Hexagonal Pd2Ir2GeSi from first principles

This crystal was built from Pd2Ni2GeSi (P-6m2; itself made from Ni2Ge by substitution) by replacing Ni by Ir.

Method
VASP relaxed the cell in PBEsol, with PBE PAW potentials (Si, Ge_d, Pd, Ir), a 500 eV cutoff, Gaussian smearing of 0.1 eV. A copy was also relaxed with the machine-learned potential PET-OMat-S, r2SCAN (our DFT code) and PBE (our DFT code).

Computing times, on virtual CPUs of a shared Intel Xeon (Granite Rapids) server
Method | k-points | One run
PBEsol (VASP) | 10×10×7 | not given
PBE (our DFT code) | 10×10×7 | 23 s on 1 CPU
r2SCAN (our DFT code) | 10×10×7 | 2.9 min on 2 CPUs
PET-OMat-S | n/a | under 1 s on 1 CPU
One run is the wall time to compute the 6-atom cell from scratch, at fixed geometry with those k-points, plus any analysis of its bands, orbitals and charges, which differs between methods.

A machine-learned potential finds that this structure, once disturbed, distorts and gains at least 177 meV per atom. The density of states is a broadened average over interpolated bands, and can be 20% or more from the value at the Fermi level itself.

Properties
Method | Formation energy (eV/atom) | Volume per atom (Å³) | Density of states at E_F (states/eV per atom)
PBEsol | −0.229 | 13.95 | 0.50
PET-OMat-S | −0.196 | 14.47 | n/a
r2SCAN | −0.148 | 14.10 | 0.48
PBE | −0.163 | 14.45 | 0.53

It has no band gap in PBEsol, and the states at the Fermi level are mainly Ir d and Pd d.

Stability
At 0 K, PET-OMat-S finds it unstable against strain.

Structure
Hexagonal, P-6m2 (No. 187), with a = 4.179 Å, c = 5.537 Å
Si 1f (2/3, 1/3, 1/2)
Ir 2g (0, 0, 0.254)
Ge 1c (1/3, 2/3, 0)
Pd 1e (2/3, 1/3, 0), 1d (1/3, 2/3, 1/2)